Relaxed structures: TaMoS2Se2

In TaMoS2Se2 at 1.5 GPa, every Mo atom was replaced by V or W. Each began in the structure of TaMoS2Se2, and the atoms and the lattice relaxed at 1.5 GPa within its symmetry.

TaVS2Se2 (P3m1), at 1.5 GPa, spin-polarized, relaxed in PBE+D3(BJ) (VASP):
{"group": "P3m1", "cell": {"a": 3.283, "c": 11.888}, "sites": [["S", "1a", 0, 0, 0.8926], ["S", "1b", "1/3", "2/3", 0.1198], ["Se", "1a", 0, 0, 0.6158], ["Se", "1b", "1/3", "2/3", 0.3733], ["Ta", "1b", "1/3", "2/3", 0.7629], ["V", "1a", 0, 0, 0.2357]]}

TaWS2Se2 (P3m1), at 1.5 GPa, relaxed in PBE+D3(BJ) (VASP):
{"group": "P3m1", "cell": {"a": 3.274, "c": 12.169}, "sites": [["S", "1a", 0, 0, 0.8877], ["S", "1b", "1/3", "2/3", 0.1157], ["Se", "1a", 0, 0, 0.6168], ["Se", "1b", "1/3", "2/3", 0.3793], ["Ta", "1b", "1/3", "2/3", 0.7606], ["W", "1a", 0, 0, 0.2398]]}
